Relaxed structures: Sc7AlN8

A uniaxial stress strained Sc7AlN8 along [100]. Positive strain is tensile. Indices refer to the conventional cell of the ordered crystal (C2/m). On the cubic axes of the simpler crystal in which Al and Sc aren't told apart, [100] is of the type <611>. The atoms and the rest of the lattice relaxed, so that the only stress is the imposed one.

Sc7AlN8 (C2/m), -2.4% uniaxial strain along [100], relaxed in PBEsol (VASP):
{"group": "C2/m", "cell": {"a": 13.351, "b": 3.149, "c": 10.321, "beta": 127.76}, "sites": [["Al", "2d", 0, 0.5, 0.5], ["N", "4i", 0.0584, 0, 0.6766], ["N", "4i", 0.0631, 0.5, 0.1891], ["N", "4i", 0.1818, 0.5, 0.5605], ["N", "4i", 0.1877, 0, 0.0616], ["Sc", "2a", 0, 0, 0], ["Sc", "4i", 0.1237, 0.5, 0.8712], ["Sc", "4i", 0.1249, 0, 0.3773], ["Sc", "4i", 0.2474, 0, 0.7472]]}

Sc7AlN8 (C2/m), -1.2% uniaxial strain along [100], relaxed in PBEsol (VASP):
{"group": "C2/m", "cell": {"a": 13.515, "b": 3.14, "c": 10.35, "beta": 128.17}, "sites": [["Al", "2d", 0, 0.5, 0.5], ["N", "4i", 0.0583, 0, 0.6759], ["N", "4i", 0.0628, 0.5, 0.189], ["N", "4i", 0.1826, 0.5, 0.5609], ["N", "4i", 0.1877, 0, 0.0614], ["Sc", "2a", 0, 0, 0], ["Sc", "4i", 0.1238, 0.5, 0.8711], ["Sc", "4i", 0.1247, 0, 0.3772], ["Sc", "4i", 0.2475, 0, 0.7472]]}

Sc7AlN8 (C2/m), +1.2% uniaxial strain along [100], relaxed in PBEsol (VASP):
{"group": "C2/m", "cell": {"a": 13.844, "b": 3.123, "c": 10.403, "beta": 128.91}, "sites": [["Al", "2d", 0, 0.5, 0.5], ["N", "4i", 0.0582, 0, 0.6745], ["N", "4i", 0.0623, 0.5, 0.1887], ["N", "4i", 0.1843, 0.5, 0.5618], ["N", "4i", 0.1877, 0, 0.0611], ["Sc", "2a", 0, 0, 0], ["Sc", "4i", 0.1239, 0.5, 0.8708], ["Sc", "4i", 0.1245, 0, 0.3771], ["Sc", "4i", 0.2475, 0, 0.7472]]}

Sc7AlN8 (C2/m), +2.4% uniaxial strain along [100], relaxed in PBEsol (VASP):
{"group": "C2/m", "cell": {"a": 14.008, "b": 3.115, "c": 10.429, "beta": 129.25}, "sites": [["Al", "2d", 0, 0.5, 0.5], ["N", "4i", 0.0581, 0, 0.6739], ["N", "4i", 0.0619, 0.5, 0.1885], ["N", "4i", 0.1852, 0.5, 0.5622], ["N", "4i", 0.1878, 0, 0.0609], ["Sc", "2a", 0, 0, 0], ["Sc", "4i", 0.1239, 0.5, 0.8707], ["Sc", "4i", 0.1245, 0, 0.377], ["Sc", "4i", 0.2475, 0, 0.7472]]}

Sc7AlN8 (C2/m), +2.4% uniaxial strain along [100], other dimensions held, relaxed in PBEsol (VASP):
{"group": "C2/m", "cell": {"a": 14.008, "b": 3.131, "c": 10.475, "beta": 129.21}, "sites": [["Al", "2d", 0, 0.5, 0.5], ["N", "4i", 0.0582, 0, 0.6742], ["N", "4i", 0.062, 0.5, 0.1886], ["N", "4i", 0.1849, 0.5, 0.562], ["N", "4i", 0.1879, 0, 0.0611], ["Sc", "2a", 0, 0, 0], ["Sc", "4i", 0.124, 0.5, 0.871], ["Sc", "4i", 0.1244, 0, 0.377], ["Sc", "4i", 0.2473, 0, 0.7469]]}
